Sc3Se2P2 (C2/m)

Sc3Se2P2 was modelled from Sc3Se2S2 (C2/m) by replacing S by P.

The geometry is from r2SCAN (500 eV cutoff) under symmetry constraints. Values from PBEsol and the machine-learned potential SevenNet-l3i5 follow a separate relaxation.

Computing times, on virtual CPUs of a shared AMD EPYC server
Method | k-points | One run
r2SCAN | 10×10×6 | 1.9 min on 1 CPU
PBEsol | 10×10×6 | 65 s on 1 CPU
r2SCAN+D3(BJ) | 10×10×6 | 87 s on 1 CPU
SevenNet-l3i5 | n/a | under 1 s on 1 CPU
One run is the wall time to compute the 7-atom cell from scratch, at fixed geometry with those k-points, plus any analysis of its bands, orbitals and charges, which differs between methods.

The formation energy's elemental references include orthorhombic P. The density of states is a broadened average over interpolated bands, and can be 20% or more from the value at the Fermi level itself.

The crystal is monoclinic (C2/m). Its primitive cell in JSON:
{"lattice_angstrom": [[6.5423, 0.0063, -0.0192], [5.4557, 3.6107, -0.0192], [-1.0499, -0.3165, 6.5715]], "species": ["P", "P", "Sc", "Sc", "Sc", "Se", "Se"], "fractional": [[0.3736, 0.3736, 0.1116], [0.6264, 0.6264, 0.8884], [0.0, 0.0, 0.0], [0.2435, 0.2435, 0.7493], [0.7565, 0.7565, 0.2507], [0.1272, 0.1272, 0.3702], [0.8728, 0.8728, 0.6298]]}

Property | Method and value
Formation energy (eV/atom) | r2SCAN gives −1.572, PBEsol gives −1.387, SevenNet-l3i5 gives −1.432
Volume per atom (Å³) | r2SCAN gives 22.13, PBEsol gives 21.13, SevenNet-l3i5 gives 21.89
Bulk modulus (GPa) | PBEsol gives 60, SevenNet-l3i5 gives 60
Density of states at E_F (states/eV per atom) | r2SCAN gives 0.38, PBEsol gives 0.40
Shear modulus (GPa) | PBEsol gives 31, SevenNet-l3i5 gives 30
Debye temperature from elasticity (K) | PBEsol gives 336, SevenNet-l3i5 gives 332

It has no band gap in r2SCAN, and the states at the Fermi level are mainly P p, Se p and Sc d.

At 0 K, r2SCAN finds no imaginary vibration at the zone centre.